PtIrAl2 (I-4m2)

This crystal was derived from PtNiAl2 (I-4m2) by replacing Ni by Ir.

Method
We optimised the atoms and lattice with plane-wave r2SCAN in our DFT code, keeping the symmetry. For comparison we relaxed it with PBEsol (our DFT code).

Computing times, on virtual CPUs of a shared AMD EPYC server
Method | k-points | One run
r2SCAN (our DFT code) | 11×11×11 | 48 s on 1 CPU
PBEsol (our DFT code) | 11×11×11 | 34 s on 1 CPU
r2SCAN+rVV10 (our DFT code) | 11×11×11 | 24 s on 1 CPU
MS-PBEl (VASP) | 11×11×11 | not given
HSE06 (our DFT code) | 9×9×9 | 41 s on 4 CPUs
RPA@r2SCAN (VASP) | n/a | not given
One run is the wall time to compute the 4-atom cell from scratch, at fixed geometry with those k-points, plus any analysis of its bands, orbitals and charges, which differs between methods. The RPA's time for a cell covers about twenty starts of its program, on the primitive cell and several k-meshes, which count as one run.

A machine-learned potential finds that this structure, once disturbed, distorts and gains at least 159 meV per atom. The plasma energy is the unscreened one, from the bands' slopes on the Fermi surface, which was sampled on a fine grid of its own, and not on the k-mesh. It is not the plasmon's energy, which is shifted by transitions between bands. Among metals that have been measured, Drude fits to optical data mostly come within 10% of such values for simple and noble metals. They are up to about 40% lower for transition metals and their compounds, and lower still for strongly correlated ones. The mean over directions is a root mean square. Spin-orbit coupling can matter with Ir and Pt: in tests on metals with 5d elements, it lowered the plasma energy by 5% typically and 17% at most. The product ρλ of resistivity and mean free path follows from the Fermi surface alone, which was sampled on a fine grid of its own, and not on the k-mesh. It assumes one mean free path λ for all electrons, and gives neither ρ nor λ by itself. The smaller it is, the less resistivity a thin film's or wire's surfaces add. As a guide to real films it is rough: among metals that have been measured, fits to resistivity against thickness match it for some, and are larger for most, at times tenfold. The mean over directions is a harmonic one. Spin-orbit coupling can matter with Ir and Pt: in tests on W and Pt, it raised ρλ by 10 to 25%.

Structure
data_PtIrAl2
_symmetry_space_group_name_H-M 'I-4m2'
_symmetry_Int_Tables_number 119
_cell_length_a 3.653
_cell_length_b 3.653
_cell_length_c 8.504
_cell_angle_alpha 90
_cell_angle_beta 90
_cell_angle_gamma 90
loop_
_atom_site_label
_atom_site_fract_x
_atom_site_fract_y
_atom_site_fract_z
Al1 0 0 0.5
Al2 0.5 0 0.25
Ir1 0 0 0
Pt1 0 0.5 0.25

Properties
Property | r2SCAN | PBEsol
Formation energy (eV/atom) | −0.807 | −0.748
Volume per atom (Å³) | 14.18 | 14.11
Drude plasma energy (mean over directions), in eV | 5.41 | 5.29
Resistivity times mean free path, ρλ (mean over directions), in 10⁻¹⁶ Ω m² | 11.2 | 11.1

It has no band gap in r2SCAN, and the states at the Fermi level are mainly Ir d and Pt d. It has none in HSE06 either.

Stability
At 0 K, PBEsol finds no imaginary vibration at the zone centre, though the machine-learned potential SevenNet-l3i5 finds it unstable against strain. The RPA's numerical error is about 5 meV per atom in a crystal with a clear gap and 15 in one without, or at times three times that, so it doesn't resolve smaller differences. In RPA@r2SCAN (VASP), at the r2SCAN geometry, this crystal's formation energy from the elements is −0.771 eV/atom.